Relaxed structures: NaLiNb2O6

Hydrostatic pressure was applied to NaLiNb2O6. The atoms and the lattice relaxed at each pressure.

NaLiNb2O6 (R3), at 3 GPa, relaxed in PBE (VASP):
{"group": "R3", "cell": {"a": 5.338, "c": 13.876}, "sites": [["Li", "3a", 0, 0, 0.2858], ["Na", "3a", 0, 0, 0.7638], ["Nb", "3a", 0, 0, 0.5023], ["Nb", "3a", 0, 0, 0.9985], ["O", "9b", 0.0563, 0.7201, 0.5667], ["O", "9b", 0.0904, 0.3434, 0.0643]]}

NaLiNb2O6 (R3), at 6 GPa, relaxed in PBE (VASP):
{"group": "R3", "cell": {"a": 5.292, "c": 13.769}, "sites": [["Li", "3a", 0, 0, 0.7157], ["Na", "3a", 0, 0, 0.2359], ["Nb", "3a", 0, 0, 0.0019], ["Nb", "3a", 0, 0, 0.4979], ["O", "9b", 0.0038, 0.6201, 0.7664], ["O", "9b", 0.011, 0.4209, 0.2686]]}

NaLiNb2O6 (R3), at 12 GPa, relaxed in PBE (VASP):
{"group": "R3", "cell": {"a": 5.22, "c": 13.59}, "sites": [["Li", "3a", 0, 0, 0.7165], ["Na", "3a", 0, 0, 0.235], ["Nb", "3a", 0, 0, 0.0027], ["Nb", "3a", 0, 0, 0.498], ["O", "9b", 0.0058, 0.6303, 0.7665], ["O", "9b", 0.0126, 0.4166, 0.2682]]}
